Monoclinic RbAgHgTe2 from first principles

The starting structure is a calculated one from the Alexandria database (agm004992666).

The geometry is from r2SCAN (our DFT code, 500 eV cutoff) under symmetry constraints. Single-point runs followed with the hybrid HSE06 (our DFT code). Values from PBEsol (our DFT code) and the machine-learned potential PET-OMAD-S follow a separate relaxation.

Computing times, on virtual CPUs of a shared AMD EPYC server
Method | k-points | One run
r2SCAN (our DFT code) | 6×6×3 | 2.4 min on 1 CPU
r2SCAN (VASP) | 6×6×3 | not given
PBEsol (our DFT code) | 6×6×3 | 79 s on 1 CPU
mBEEF (VASP) | 6×6×3 | not given
r2SCAN+SOC (our DFT code) | 6×6×3 | 59 s on 6 CPUs
HSE06 (our DFT code) | 3×3×2 | 45 s on 2 CPUs
PET-OMAD-S | n/a | under 1 s on 1 CPU
One run is the wall time to compute the 10-atom cell from scratch, at fixed geometry with those k-points, plus any analysis of its bands, orbitals and charges, which differs between methods. Semilocal runs correct the energies, forces and stresses of HSE06 (our DFT code) for a coarse k-mesh, and a single run's time leaves them out.

Spin-orbit coupling is left out of the properties listed below, though the crystal holds Hg and Te. The HSE06 k-mesh is coarse, which can put its gap about 0.05 eV off.

The crystal is monoclinic (C2/m). Its primitive cell in fractional coordinates:
a, b, c = 7.61, 7.61, 10.766 Å; α, β, γ = 100.46°, 100.46°, 35.8°
Rb 0.1669 0.1669 0.1878
Rb 0.8331 0.8331 0.8122
Ag 0.1448 0.1448 0.5789
Ag 0.8552 0.8552 0.4211
Te 0.1265 0.1265 0.8363
Te 0.8735 0.8735 0.1637
Te 0.3627 0.3627 0.5658
Te 0.6373 0.6373 0.4342
Hg 0.4576 0.4576 0.2919
Hg 0.5424 0.5424 0.7081

Property | r2SCAN | HSE06 | PBEsol | PET-OMAD-S
Band gap (eV) | 0.48 | 0.89 | 0.16 | n/a
Formation energy (eV/atom) | −0.535 | n/a | −0.419 | −0.414
Volume per atom (Å³) | 35.81 | n/a | 33.84 | 33.97
Harmonic-mean electron mass (m_e) | n/a | 0.159 | n/a | n/a
Harmonic-mean hole mass (m_e) | 0.23 | 0.29 | n/a | n/a
Highest TO phonon at Γ (cm⁻¹) | n/a | n/a | 151 | 148

In r2SCAN the gap is direct; the valence edge is mainly Te p.

At 0 K, PBEsol finds a vibration that is very soft or unstable.